Orthorhombic VRu2IrO8 from first principles

VRu2IrO8 was derived from TiRu2IrO8 (Cmm2; itself made from RuO2 by substitution) by replacing Ti by V.

Method
Structure relaxed by LDA in the program VASP. Relaxed separately: the machine-learned potential PET-OMat-S.

Computing times, on virtual CPUs of a shared server
Method | k-points | One run
LDA (VASP) | 7×7×5 | 3.2 min on 2 CPUs
revTPSS (VASP) | 7×7×5 | 6.4 min on 2 CPUs
PET-OMat-S | n/a | under 1 s on 1 CPU
One run is the wall time to compute the 12-atom cell from scratch, at fixed geometry with those k-points, plus any analysis of its bands, orbitals and charges, which differs between methods.

The density of states is a broadened average over interpolated bands, and can be 20% or more from the value at the Fermi level itself.

Structure
The crystal is orthorhombic (Cmm2). Its primitive cell in fractional coordinates:
a, b, c = 4.49, 4.49, 5.968 Å; α, β, γ = 90°, 90°, 90.53°
O 0.203 0.203 0.7477
O 0.797 0.797 0.7477
O 0.3114 0.6886 0.9915
O 0.6886 0.3114 0.9915
O 0.1977 0.1977 0.2542
O 0.8023 0.8023 0.2542
O 0.2961 0.7039 0.5138
O 0.7039 0.2961 0.5138
V 0.5 0.5 0.7297
Ru 0.5 0.5 0.2556
Ru 0 0 0.502
Ir 0 0 0.9984

Properties
Property | Method and value
Formation energy (eV/atom) | LDA gives −1.715
Volume per atom (Å³) | LDA gives 10.03, PET-OMat-S gives 10.68
Bulk modulus (GPa) | PET-OMat-S gives 229
Density of states within 0.4 eV of E_F (states/eV per atom) | LDA gives 0.51

It has no band gap in LDA, and the states at the Fermi level are mainly Ru d and O p.

Stability
At 0 K, PET-OMat-S finds no imaginary vibration in a supercell of 48 atoms.